Computed properties of Al2B2PSbAs2 (P1)

Al2B2PSbAs2 was modelled from In2B2PAs3 (Cm; itself made from BAs by substitution) by replacing In by Al, then replacing 33.3% of the As by Sb in an ordered pattern.

r2SCAN: meta-GGA DFT (VASP), gave the structure
PBEsol: plane-wave DFT (VASP), relaxed for itself
PET-MAD-S 1.6: machine-learned potential, relaxed for itself

Computing times, on virtual CPUs of a shared Intel Xeon server
Method | k-points | One run
r2SCAN (VASP) | 6×6×6 | 4.8 min on 12 CPUs
PBEsol (VASP) | 6×6×6 | 2.5 min on 8 CPUs
PET-MAD-S 1.6 | n/a | under 1 s on 1 CPU
One run is the wall time to compute the 16-atom cell from scratch, at fixed geometry with those k-points, plus any analysis of its bands, orbitals and charges, which differs between methods.

Spin-orbit coupling is left out of the properties listed below, though the crystal holds Sb. The formation energy's elemental references include orthorhombic P.

Triclinic, P1 (No. 1), with a = 7.036 Å, b = 7.353 Å, c = 7.452 Å, α = 104.7°, β = 105.2°, γ = 116.6°
B (0.662, 0.035, 0.177), (0.655, 0.023, 0.667), (0.217, 0.077, 0.334), (0.209, 0.073, 0.807)
P (0.843, 0.873, 0.675), (0.849, 0.879, 0.184)
As (0.306, 0.273, 0.644), (0.890, 0.391, 0.326), (0.439, 0.934, 0.837), (0.439, 0.939, 0.349)
Sb (0.312, 0.280, 0.146), (0.896, 0.403, 0.824)
Al (0.171, 0.521, 0.661), (0.161, 0.536, 0.191), (0.741, 0.632, 0.342), (0.711, 0.632, 0.835)

At 0 K, PET-MAD-S 1.6 finds no imaginary vibration at the zone centre. Its r2SCAN energy of mixing from Al2B2PAs3 and Al2B2PSb3 in the Cm structure is +58 meV/atom.

Property | r2SCAN | PBEsol | PET-MAD-S 1.6
Band gap (eV) | 0.24 | n/a | n/a
Formation energy (eV/atom) | −0.007 | 0.084 | 0.000
Volume per atom (Å³) | 18.75 | 18.50 | 18.73
Bulk modulus (GPa) | n/a | n/a | 81

The r2SCAN gap is so narrow that the bands may be crossed or inverted.